Relaxed structures: BN

The amount of Si in strained BN was varied, by putting it in place of one B atom in cells of 32, 16 and 8 atoms. In each cell the atoms and the lattice normal to the strained plane relaxed.

Si substituting for B in BN (I-4m2), under -2% of biaxial strain in the (001) plane, 6.25% Si, relaxed in PBE (GPAW):
{"group": "I-42m", "cell": {"a": 7.104, "c": 7.476}, "sites": [["B", "2b", 0, 0, 0.5], ["B", "4c", 0, 0.5, 0], ["B", "8i", 0.2464, 0.2464, 0.4999], ["B", "16j", 0.0001, 0.2538, 0.2544], ["N", "8i", 0.1237, 0.1237, 0.6243], ["N", "8i", 0.1351, 0.1351, 0.1365], ["N", "16j", 0.1234, 0.3751, 0.8766], ["Si", "2a", 0, 0, 0]]}

Si substituting for B in BN (I-4m2), under -2% of biaxial strain in the (001) plane, 12.5% Si, relaxed in PBE (GPAW):
{"group": "I-4m2", "cell": {"a": 5.023, "c": 7.645}, "sites": [["B", "2b", 0, 0, 0.5], ["B", "4f", 0, 0.5, 0.0013], ["B", "8h", 0.2492, 0.2508, 0.25], ["N", "8i", 0, 0.2496, 0.3756], ["N", "8i", 0, 0.265, 0.8661], ["Si", "2a", 0, 0, 0]]}

Si substituting for B in BN (I-4m2), under -2% of biaxial strain in the (001) plane, 25% Si, relaxed in PBE (GPAW):
{"group": "I-42m", "cell": {"a": 3.552, "c": 7.891}, "sites": [["B", "2b", 0, 0, 0.5], ["B", "4d", 0, 0.5, 0.25], ["N", "8i", 0.2324, 0.2324, 0.6337], ["Si", "2a", 0, 0, 0]]}
